Relaxed structures: B8PAs6Sb

One point defect at a time was put into B8PAs6Sb: B vacancy (site 4 of 8); As vacancy (site 4 of 6). The perfect cell has 32 atoms. Its lattice was held, and the atoms relaxed.

B8PAs6Sb (Cm), relaxed in r2SCAN:
{"group": "Cm", "cell": {"a": 14.849, "b": 3.402, "c": 11.284, "beta": 128.52}, "sites": [["As", "2a", 0.1247, 0.5, 0.8737], ["As", "2a", 0.2484, 0, 0.7512], ["As", "2a", 0.2547, 0.5, 0.2511], ["As", "2a", 0.3729, 0, 0.1223], ["As", "2a", 0.3782, 0.5, 0.6263], ["As", "2a", 0.4985, 0.5, 0.9956], ["B", "2a", 0.0854, 0, 0.5389], ["B", "2a", 0.0943, 0.5, 0.0305], ["B", "2a", 0.218, 0, 0.9077], ["B", "2a", 0.2296, 0.5, 0.4098], ["B", "2a", 0.3416, 0.5, 0.7771], ["B", "2a", 0.3512, 0, 0.289], ["B", "2a", 0.4603, 0.5, 0.1423], ["B", "2a", 0.47, 0, 0.6543], ["P", "2a", 0.498, 0, 0.5043], ["Sb", "2a", 0.1243, 0, 0.376]]}

B8PAs6Sb (Cm), relaxed in PBEsol:
{"group": "Cm", "cell": {"a": 14.794, "b": 3.389, "c": 11.243, "beta": 128.53}, "sites": [["As", "2a", 0.1247, 0.5, 0.8736], ["As", "2a", 0.2484, 0, 0.7512], ["As", "2a", 0.2547, 0.5, 0.2509], ["As", "2a", 0.373, 0, 0.1225], ["As", "2a", 0.3783, 0.5, 0.6264], ["As", "2a", 0.4986, 0.5, 0.9955], ["B", "2a", 0.0851, 0, 0.539], ["B", "2a", 0.0944, 0.5, 0.0306], ["B", "2a", 0.218, 0, 0.9077], ["B", "2a", 0.2297, 0.5, 0.4097], ["B", "2a", 0.3415, 0.5, 0.7769], ["B", "2a", 0.3515, 0, 0.2893], ["B", "2a", 0.4601, 0.5, 0.1421], ["B", "2a", 0.47, 0, 0.6543], ["P", "2a", 0.4979, 0, 0.5043], ["Sb", "2a", 0.1241, 0, 0.3761]]}

A neutral B vacancy (site 4 of 8) in B8PAs6Sb (Cm), 32-atom cell, relaxed in r2SCAN:
31
Lattice="0 -6.8039 0 7.4246 -1.701 0.0024 0.3936 1.701 8.8283" pbc="T T T"
As 7.411 -5.101 0.046
As 7.408 -1.708 0.028
B 3.537 -5.099 0.81
B 3.546 -1.701 0.822
As 4.688 -6.805 1.114
As 4.687 -3.394 1.128
B 0.793 0.003 1.943
B 0.794 -3.401 1.97
As 1.993 -5.104 2.194
As 1.99 -1.696 2.196
B 5.461 -6.811 3.063
B 5.454 -3.377 3.087
As 6.599 -5.094 3.296
As 6.667 -1.686 3.318
B 2.919 -5.109 4.074
B 2.911 -1.692 4.077
P 3.983 -6.811 4.384
P 3.964 -3.392 4.398
B 7.266 -5.102 5.211
Sb 1.132 -5.221 5.471
Sb 1.14 -1.598 5.495
B 4.644 -3.388 6.288
B 4.656 -0.023 6.286
As 5.789 -5.106 6.621
As 5.853 -1.712 6.627
B 1.965 -5.126 7.548
B 1.971 -1.691 7.563
As 3.123 -3.404 7.718
As 3.144 -0.007 7.751
B 6.637 -5.104 8.56
B 6.618 -1.704 8.58

A neutral B vacancy (site 4 of 8) in B8PAs6Sb (Cm), 32-atom cell, relaxed in PBEsol:
31
Lattice="0 -6.7785 0 7.3968 -1.6946 0.002 0.3916 1.6946 8.7952" pbc="T T T"
As 7.383 -5.082 0.045
As 7.38 -1.701 0.03
B 3.525 -5.08 0.806
B 3.533 -1.695 0.817
As 4.671 -6.781 1.113
As 4.671 -3.381 1.123
B 0.791 0.003 1.943
B 0.791 -3.388 1.964
As 1.985 -5.084 2.187
As 1.982 -1.691 2.189
B 5.439 -6.788 3.055
B 5.432 -3.364 3.077
As 6.572 -5.076 3.282
As 6.645 -1.682 3.326
B 2.91 -5.089 4.06
B 2.902 -1.687 4.062
P 3.964 -6.785 4.369
P 3.946 -3.38 4.382
B 7.238 -5.081 5.192
Sb 1.119 -5.203 5.448
Sb 1.126 -1.587 5.469
B 4.629 -3.374 6.26
B 4.638 -0.023 6.258
As 5.765 -5.087 6.598
As 5.845 -1.703 6.586
B 1.959 -5.106 7.519
B 1.962 -1.685 7.532
As 3.114 -3.39 7.685
As 3.134 -0.009 7.717
B 6.611 -5.085 8.528
B 6.595 -1.698 8.543

A neutral As vacancy (site 4 of 6) in B8PAs6Sb (Cm), 32-atom cell, spin-polarized, relaxed in r2SCAN:
31
Lattice="0 -6.8039 0 7.4246 -1.701 0.0024 0.3936 1.701 8.8283" pbc="T T T"
As 7.42 -5.107 0.04
As 7.41 -1.708 0.043
B 3.587 -5.165 0.825
B 3.577 -1.737 0.834
As 4.714 -3.435 1.099
As 4.786 -6.91 1.259
B 1.005 -0.026 1.797
B 0.795 -3.418 1.977
As 2.019 -5.117 2.201
As 2.022 -1.728 2.208
B 5.308 -3.658 3.033
As 6.632 -5.158 3.361
B 5.733 -7.06 3.493
B 2.934 -5.126 4.076
B 2.905 -1.683 4.094
P 3.956 -3.399 4.397
P 4.006 -0.023 4.454
B 6.916 -1.355 4.772
B 7.299 -4.981 5.258
Sb 1.047 -1.469 5.379
Sb 1.137 -5.049 5.464
B 4.629 -3.389 6.281
B 4.588 0.026 6.348
As 5.776 -1.652 6.543
As 5.792 -5.081 6.653
B 1.964 -5.11 7.546
B 1.938 -1.642 7.518
As 3.114 -3.393 7.714
As 3.124 0.019 7.787
B 6.657 -1.713 8.524
B 6.636 -5.111 8.6

A neutral As vacancy (site 4 of 6) in B8PAs6Sb (Cm), 32-atom cell, spin-polarized, relaxed in PBEsol:
31
Lattice="0 -6.7785 0 7.3968 -1.6946 0.002 0.3916 1.6946 8.7952" pbc="T T T"
As 7.391 -5.089 0.042
As 7.376 -1.705 0.048
B 3.578 -5.153 0.828
B 3.564 -1.728 0.835
As 4.698 -3.421 1.095
As 4.772 -6.885 1.274
B 0.984 -0.028 1.813
B 0.792 -3.405 1.974
As 2.008 -5.097 2.199
As 2.012 -1.724 2.208
B 5.309 -3.613 3.029
As 6.606 -5.135 3.349
B 5.722 -7.048 3.476
B 2.934 -5.104 4.059
B 2.902 -1.676 4.083
P 3.944 -3.382 4.383
P 3.994 -0.02 4.435
B 6.851 -1.336 4.676
B 7.271 -4.962 5.244
Sb 1.131 -5.041 5.435
Sb 1.048 -1.457 5.362
B 4.61 -3.38 6.257
B 4.57 0.025 6.321
As 5.758 -1.65 6.499
As 5.768 -5.065 6.634
B 1.953 -5.096 7.521
B 1.934 -1.641 7.494
As 3.103 -3.384 7.687
As 3.114 0.017 7.761
B 6.631 -1.709 8.479
B 6.608 -5.092 8.573
